Computed properties of Zr5TiN6 (P-3m1)

Zr5TiN6 was derived from Hf5TiN6 (P-3m1; itself made from HfN by substitution) by replacing Hf by Zr.

We optimised the atoms and lattice with plane-wave PBE in Quantum ESPRESSO, keeping the symmetry. For comparison we relaxed it with the machine-learned potential SevenNet-l3i5.

Computing times, on virtual CPUs of a shared Intel Xeon (Granite Rapids) server
Method | k-points | One run
PBE (Quantum ESPRESSO) | 12×12×2 | 3.6 min on 8 CPUs
r2SCAN+SOC (our DFT code) | 12×12×2 | not given
SevenNet-l3i5 | n/a | under 1 s on 1 CPU
One run is the wall time to compute the 12-atom cell from scratch, at fixed geometry with those k-points, plus any analysis of its bands, orbitals and charges, which differs between methods.

The density of states is a broadened average over interpolated bands, and can be 20% or more from the value at the Fermi level itself.

The crystal is trigonal (P-3m1). Its primitive cell in extended XYZ format, in Å:
12
Lattice="1.6074 -2.7841 0 1.6074 2.7841 0 0 0 15.7012" pbc="T T T"
N 0 0 3.833
N 1.607 0.928 1.181
N 1.607 -0.928 14.52
N 0 0 11.869
N 1.607 0.928 9.188
N 1.607 -0.928 6.513
Ti 0 0 0
Zr 1.607 0.928 5.18
Zr 1.607 -0.928 2.496
Zr 1.607 0.928 13.205
Zr 1.607 -0.928 10.521
Zr 0 0 7.851

Property | PBE | SevenNet-l3i5
Formation energy (eV/atom) | −1.736 | −1.699
Volume per atom (Å³) | 11.71 | 11.85
Bulk modulus (GPa) | n/a | 247
Density of states within 0.4 eV of E_F (states/eV per atom) | 0.34 | n/a

It has no band gap in PBE, and the states at the Fermi level are mainly Zr d and Ti d.

At 0 K, SevenNet-l3i5 finds no imaginary vibration in a supercell of 48 atoms.